Relaxed structures: InGa4P4Sb

In InGa4P4Sb, a fraction x of the P atoms was replaced by N. Every composition used one cell of 10 atoms with 4 of these sites, and the atoms and the lattice relaxed.

InGa4P4Sb (Imm2), relaxed in r2SCAN (VASP):
{"group": "Imm2", "cell": {"a": 3.986, "b": 20.216, "c": 5.645}, "sites": [["Ga", "4d", 0, 0.2027, 0.9932], ["Ga", "4d", 0, 0.3867, 0.9905], ["In", "2a", 0, 0, 0.0453], ["P", "4d", 0, 0.1115, 0.2569], ["P", "4d", 0, 0.2958, 0.2537], ["Sb", "2b", 0, 0.5, 0.2162]]}

InGa4P3NSb (Cm), relaxed in PBEsol (VASP):
{"group": "Cm", "cell": {"a": 20.381, "b": 3.77, "c": 5.466, "beta": 105.11}, "sites": [["Ga", "2a", 0.1159, 0.5, 0.5439], ["Ga", "2a", 0.189, 0, 0.2007], ["Ga", "2a", 0.2962, 0.5, 0.8048], ["Ga", "2a", 0.3845, 0, 0.3889], ["In", "2a", 0.0156, 0, 0.0922], ["N", "2a", 0.1147, 0, 0.3685], ["P", "2a", 0.1961, 0.5, 0.9485], ["P", "2a", 0.2892, 0, 0.5454], ["P", "2a", 0.3937, 0.5, 0.1479], ["Sb", "2a", 0.005, 0.5, 0.7093]]}

InGa4P2N2Sb (Imm2), relaxed in PBEsol (VASP):
{"group": "Imm2", "cell": {"a": 3.43, "b": 19.754, "c": 5.39}, "sites": [["Ga", "4d", 0, 0.1918, 0.9727], ["Ga", "4d", 0, 0.3806, 0.0601], ["In", "2a", 0, 0, 0.8581], ["N", "4d", 0, 0.1161, 0.7472], ["P", "4d", 0, 0.2967, 0.7557], ["Sb", "2b", 0, 0.5, 0.8204]]}

InGa4PN3Sb (Cm), relaxed in PBEsol (VASP):
{"group": "Cm", "cell": {"a": 20.085, "b": 3.253, "c": 5.166, "beta": 103.55}, "sites": [["Ga", "2a", 0.1346, 0.5, 0.6936], ["Ga", "2a", 0.1924, 0, 0.2308], ["Ga", "2a", 0.2912, 0.5, 0.7233], ["Ga", "2a", 0.3808, 0, 0.4166], ["In", "2a", 0.0029, 0, 0.8473], ["N", "2a", 0.1261, 0, 0.8895], ["N", "2a", 0.1995, 0.5, 0.4591], ["N", "2a", 0.3749, 0.5, 0.61], ["P", "2a", 0.2902, 0, 0.0439], ["Sb", "2a", 0.0075, 0.5, 0.3358]]}

InGa4N4Sb (Imm2), relaxed in PBEsol (VASP):
{"group": "Imm2", "cell": {"a": 3.19, "b": 18.723, "c": 4.884}, "sites": [["Ga", "4d", 0, 0.2054, 0.0157], ["Ga", "4d", 0, 0.3653, 0.0305], ["In", "2a", 0, 0, 0.8284], ["N", "4d", 0, 0.1282, 0.7515], ["N", "4d", 0, 0.2904, 0.7555], ["Sb", "2b", 0, 0.5, 0.8152]]}
